Relaxed structures from a DFT study of Ti on Zn's site in ZnInGaO4 (R3m); ordered model

They can include metastable forms, forms that only their symmetry keeps from distorting, and reference structures, such as a clean host or a free molecule. Many lattices were held, and may come from another functional.

A supercell with the defect (9 Ga, 9 In, 36 O, 1 Ti and 8 Zn atoms, charge +2), relaxed in r2SCAN:
63
Lattice="-4.9757 -8.6182 0 -9.9514 0 0 3.3171 -3.8303 -8.603" pbc="T T T"
Zn -3.363 -9.55 -8.601
Zn -4.977 -6.753 -8.601
Ti -6.641 -3.834 -8.567
O -1.652 -10.64 -8.145
O -8.287 -10.528 -8.058
O -5.064 -4.727 -8.146
O 1.74 -4.74 -8.13
O -4.986 -10.535 -8.046
O -6.642 -7.666 -8.046
O -3.308 -7.654 -8.046
O 0.001 -7.65 -8.047
O -1.65 -4.789 -8.048
O -9.989 -9.59 -6.166
O -3.286 -9.593 -6.153
O -4.975 -6.668 -6.153
O -3.348 -3.855 -6.166
O -6.639 -3.834 -6.25
Ga -8.305 -10.54 -6.095
Ga -4.975 -10.534 -6.077
O -6.638 -9.579 -6.069
Ga -9.958 -7.66 -6.076
Ga -6.635 -7.66 -6.077
Ga -3.315 -7.66 -6.074
O -8.292 -6.674 -6.127
O -1.667 -6.708 -6.07
Ga -1.661 -4.794 -6.076
O 0.026 -3.845 -6.127
Ga -11.607 -10.531 -5.999
Ga -8.302 -4.793 -5.988
Ga -4.971 -4.787 -5.998
O -3.351 -1.934 -4.154
O -9.935 -7.678 -4.134
O -6.603 -7.655 -4.114
O -3.366 -7.688 -4.112
O -8.259 -4.768 -4.088
O -5.009 -4.763 -4.102
O -1.665 -4.765 -4.134
O -6.63 -1.956 -4.102
O 0.02 -1.891 -4.113
In -6.663 -9.592 -3.117
In -11.607 -6.701 -3.081
In -13.248 -9.589 -3.045
In -9.946 -9.578 -3.035
In -8.291 -6.707 -3.034
In -4.977 -6.678 -3.045
In -9.954 -3.826 -3.034
In -3.317 -3.824 -3.035
In -6.633 -3.829 -2.948
O -11.616 -8.614 -1.996
O -8.268 -8.629 -1.995
O -6.624 -5.767 -1.957
O -3.317 -5.752 -1.995
O -9.954 -5.746 -2.002
O -8.307 -2.853 -1.958
O -4.96 -2.863 -1.969
O -1.656 -2.845 -1.995
O -4.982 -8.621 -1.836
Zn -11.556 -8.59 -0.03
Zn -8.336 -8.594 -0.034
Zn -13.219 -5.709 -0.03
Zn -9.952 -5.744 -0.031
Zn -11.612 -2.92 -0.034
Zn -4.969 -2.867 -0.008

A supercell with the defect (25 Ga, 25 In, 100 O, 1 Ti and 24 Zn atoms, charge +2), relaxed in r2SCAN:
175
Lattice="-8.2929 -4.7879 8.603 0 9.5758 8.603 -8.2929 4.7879 -8.603" pbc="T T T"
Ti -8.292 4.788 -8.571
O -8.292 4.788 -6.245
Ga -9.957 3.827 -5.979
Ga -6.628 3.827 -5.979
Ga -8.292 6.71 -5.979
O -9.915 3.851 -4.084
O -6.67 3.851 -4.084
O -8.292 6.662 -4.084
In -13.262 1.919 -3.062
In -3.323 1.919 -3.062
In -8.292 10.526 -3.062
In -9.947 1.91 -3.011
In -6.638 1.91 -3.011
In -11.612 4.795 -3.011
In -4.973 4.795 -3.011
In -9.958 7.66 -3.011
In -6.627 7.66 -3.011
In -8.292 4.788 -2.92
O -11.613 2.871 -1.98
O -4.972 2.871 -1.98
O -8.292 8.623 -1.98
O -8.292 2.855 -1.947
O -9.966 5.755 -1.947
O -6.618 5.755 -1.947
Zn -13.207 0.019 -0.031
Zn -3.378 0.019 -0.031
Zn -14.88 2.917 -0.031
Zn -11.601 2.878 -0.003
Zn -8.292 2.861 0.032
Zn -4.983 2.878 -0.003
Zn -1.705 2.917 -0.031
Zn -9.961 5.752 0.032
Zn -6.623 5.752 0.032
Zn -8.292 8.609 -0.003
Zn -9.966 11.429 -0.03
Zn -6.619 11.429 -0.03
O -13.278 1.91 0.548
O -3.307 1.91 0.548
O -8.292 10.545 0.548
O -9.962 1.901 0.555
O -6.623 1.901 0.555
O -11.628 4.786 0.555
O -8.292 4.788 0.55
O -4.957 4.786 0.555
O -9.958 7.678 0.555
O -6.627 7.678 0.555
O -13.303 -0.025 2.449
O -3.282 -0.025 2.449
O -14.966 2.856 2.449
O -1.619 2.856 2.449
O -9.956 11.534 2.449
O -6.629 11.534 2.449
Ga -11.608 -0.969 2.528
Ga -8.292 -0.956 2.52
Ga -4.977 -0.969 2.528
O -9.958 -0.008 2.508
O -6.626 -0.008 2.508
Ga -13.28 1.909 2.524
Ga -9.957 1.911 2.524
Ga -6.628 1.911 2.524
Ga -3.305 1.909 2.524
O -11.626 2.863 2.503
O -8.292 2.867 2.492
O -4.959 2.863 2.503
Ga -14.936 4.796 2.528
Ga -11.616 4.785 2.524
Ga -8.292 4.788 2.523
Ga -4.968 4.785 2.524
Ga -1.649 4.796 2.528
O -13.279 5.743 2.508
O -9.956 5.749 2.492
O -6.628 5.749 2.492
O -3.306 5.743 2.508
Ga -13.267 7.66 2.52
Ga -9.952 7.668 2.524
Ga -6.633 7.668 2.524
Ga -3.317 7.66 2.52
O -11.613 8.629 2.508
O -8.292 8.638 2.503
O -4.972 8.629 2.508
Ga -11.621 10.538 2.528
Ga -8.292 10.547 2.524
Ga -4.964 10.538 2.528
O -11.632 -0.945 4.478
O -8.292 -0.934 4.475
O -4.953 -0.945 4.478
O -13.294 1.901 4.468
O -9.955 1.92 4.471
O -6.63 1.92 4.471
O -3.291 1.901 4.468
O -14.927 4.763 4.478
O -11.608 4.782 4.471
O -8.292 4.788 4.468
O -4.977 4.782 4.471
O -1.658 4.763 4.478
O -13.248 7.649 4.475
O -3.337 7.649 4.475
O -9.945 7.662 4.471
O -6.64 7.662 4.471
O -11.588 10.547 4.478
O -4.997 10.547 4.478
O -8.292 10.563 4.468
In -8.292 -2.833 5.525
In -9.954 0.015 5.544
In -6.63 0.015 5.544
In -11.609 2.873 5.543
In -8.292 2.878 5.545
In -4.976 2.873 5.543
In -13.257 5.736 5.544
In -9.947 5.743 5.545
In -6.638 5.743 5.545
In -3.327 5.736 5.544
In -14.893 8.599 5.525
In -11.595 8.614 5.544
In -8.292 8.617 5.543
In -4.989 8.614 5.544
In -1.692 8.599 5.525
O -9.947 -1.915 6.611
O -6.638 -1.915 6.611
O -11.604 0.966 6.62
O -8.292 0.962 6.608
O -4.981 0.966 6.62
O -13.259 3.831 6.62
O -9.95 3.831 6.608
O -6.634 3.831 6.608
O -3.326 3.831 6.62
O -14.925 6.707 6.611
O -11.606 6.701 6.608
O -8.292 6.703 6.608
O -4.979 6.701 6.608
O -1.66 6.707 6.611
O -13.27 9.572 6.611
O -9.947 9.568 6.62
O -6.638 9.568 6.62
O -3.314 9.572 6.61
Zn -11.602 0.971 8.595
Zn -8.292 0.985 8.573
Zn -4.982 0.971 8.595
Zn -13.253 3.83 8.595
Zn -9.944 3.835 8.575
Zn -6.641 3.835 8.575
Zn -3.331 3.83 8.595
Zn -11.586 6.69 8.573
Zn -8.292 6.695 8.575
Zn -4.998 6.69 8.573
Zn -9.943 9.563 8.595
Zn -6.641 9.563 8.595
O -8.292 -2.976 9.058
O -15.016 8.67 9.058
O -1.569 8.67 9.058
O -9.932 0.005 9.159
O -6.652 0.005 9.159
O -11.596 2.881 9.161
O -8.292 2.882 9.168
O -4.988 2.881 9.161
O -9.943 5.741 9.168
O -6.642 5.741 9.168
O -13.255 5.759 9.159
O -3.33 5.759 9.159
O -11.615 8.6 9.159
O -8.292 8.603 9.161
O -4.97 8.6 9.159
O -8.292 0.977 11.148
Ga -8.292 2.886 11.135
Ga -9.94 5.739 11.135
Ga -6.645 5.739 11.135
O -11.593 6.694 11.148
O -4.992 6.694 11.148
O -9.95 3.831 11.151
O -6.635 3.831 11.151
O -8.292 6.702 11.151
O -8.292 2.904 13.122
O -9.924 5.73 13.122
O -6.66 5.73 13.122
O -8.293 4.788 15.376

A supercell with the defect (9 Ga, 9 In, 36 O, 1 Ti and 8 Zn atoms, charge +2), relaxed in HSE06:
63
Lattice="-4.9688 -8.6062 0 -9.9376 0 0 3.3125 -3.825 -8.6122" pbc="T T T"
Ti -6.629 -3.827 -8.583
O -1.649 -10.637 -8.159
O -5.067 -4.715 -8.159
O -8.275 -10.514 -8.057
O 1.752 -4.725 -8.148
O -4.976 -10.52 -8.046
O -6.631 -7.654 -8.046
O -3.304 -7.644 -8.046
O 0.006 -7.641 -8.047
O -1.646 -4.779 -8.048
O -9.977 -9.579 -6.163
O -3.346 -3.852 -6.162
O -6.628 -3.828 -6.246
Ga -8.293 -10.526 -6.098
Ga -4.966 -10.52 -6.08
O -6.627 -9.565 -6.07
O -3.277 -9.581 -6.149
Ga -9.943 -7.648 -6.08
Ga -6.624 -7.648 -6.08
Ga -3.309 -7.649 -6.076
O -8.277 -6.658 -6.125
O -4.967 -6.655 -6.15
O -1.664 -6.699 -6.072
Ga -1.657 -4.788 -6.08
O 0.033 -3.841 -6.125
Ga -11.59 -10.516 -5.991
Ga -8.287 -4.785 -5.976
Ga -4.964 -4.78 -5.991
O -3.344 -1.931 -4.157
O -9.92 -7.665 -4.138
O -3.36 -7.678 -4.113
O -6.592 -7.646 -4.113
O -8.246 -4.761 -4.084
O -5.001 -4.757 -4.1
O -1.66 -4.758 -4.138
O -6.62 -1.953 -4.1
O 0.02 -1.886 -4.113
In -13.228 -9.575 -3.05
In -6.653 -9.579 -3.123
In -11.589 -6.691 -3.089
In -9.93 -9.564 -3.045
In -8.278 -6.699 -3.04
In -4.968 -6.669 -3.05
In -9.94 -3.82 -3.04
In -6.621 -3.823 -2.953
In -3.31 -3.818 -3.045
O -11.596 -8.601 -2.011
O -8.257 -8.616 -2.01
O -6.614 -5.758 -1.972
O -9.939 -5.738 -2.014
O -3.309 -5.742 -2.011
O -4.951 -2.859 -1.982
O -8.293 -2.85 -1.972
O -1.653 -2.843 -2.01
O -4.971 -8.607 -1.835
Zn -11.54 -8.578 -0.037
Zn -8.319 -8.582 -0.04
Zn -13.2 -5.704 -0.037
Zn -9.936 -5.736 -0.034
Zn -6.669 -5.714 -0.005
Zn -8.283 -2.917 -0.005
Zn -4.96 -2.862 -0.012
Zn -1.655 -2.912 -0.04

A supercell with the defect (9 Ga, 9 In, 36 O, 1 Ti and 8 Zn atoms, charge +2), relaxed in PBEsol:
63
Lattice="-4.9748 -8.6167 0 -9.9497 0 0 3.3166 -3.8296 -8.5971" pbc="T T T"
Zn -3.36 -9.549 -8.592
Zn -4.976 -6.75 -8.592
Ti -6.638 -3.833 -8.565
O -1.65 -10.639 -8.144
O -8.283 -10.525 -8.053
O -5.063 -4.725 -8.145
O 1.742 -4.737 -8.13
O -4.985 -10.532 -8.042
O -6.64 -7.666 -8.042
O -3.305 -7.652 -8.042
O 0.004 -7.648 -8.044
O -1.648 -4.787 -8.045
O -6.637 -3.833 -6.251
O -9.987 -9.589 -6.168
O -3.283 -9.592 -6.153
O -4.972 -6.666 -6.154
O -3.347 -3.856 -6.168
Ga -8.302 -10.538 -6.09
Ga -4.972 -10.533 -6.073
O -6.635 -9.577 -6.06
Ga -9.955 -7.658 -6.072
Ga -6.632 -7.658 -6.073
Ga -3.312 -7.658 -6.069
O -8.289 -6.67 -6.127
O -1.664 -6.706 -6.064
Ga -1.659 -4.793 -6.072
O 0.03 -3.845 -6.127
Ga -11.604 -10.529 -5.992
Ga -8.298 -4.792 -5.977
Ga -4.97 -4.786 -5.991
O -9.93 -7.677 -4.129
O -6.602 -7.652 -4.108
O -3.363 -7.687 -4.107
O -8.256 -4.767 -4.078
O -5.007 -4.762 -4.095
O -1.663 -4.762 -4.129
O -6.627 -1.956 -4.095
O -3.351 -1.935 -4.149
O 0.023 -1.892 -4.108
In -6.66 -9.59 -3.115
In -11.604 -6.7 -3.079
In -13.245 -9.587 -3.04
In -9.943 -9.576 -3.03
In -8.288 -6.707 -3.028
In -4.974 -6.677 -3.04
In -9.952 -3.824 -3.028
In -3.314 -3.823 -3.03
In -6.63 -3.828 -2.942
O -11.612 -8.611 -1.993
O -8.264 -8.628 -1.992
O -6.621 -5.766 -1.954
O -3.314 -5.751 -1.992
O -9.952 -5.746 -2
O -8.304 -2.852 -1.954
O -4.957 -2.862 -1.966
O -1.654 -2.843 -1.992
O -4.98 -8.619 -1.837
Zn -11.555 -8.589 -0.027
Zn -8.327 -8.593 -0.03
Zn -13.217 -5.711 -0.027
Zn -9.949 -5.743 -0.032
Zn -11.607 -2.914 -0.031
Zn -4.966 -2.865 -0.007
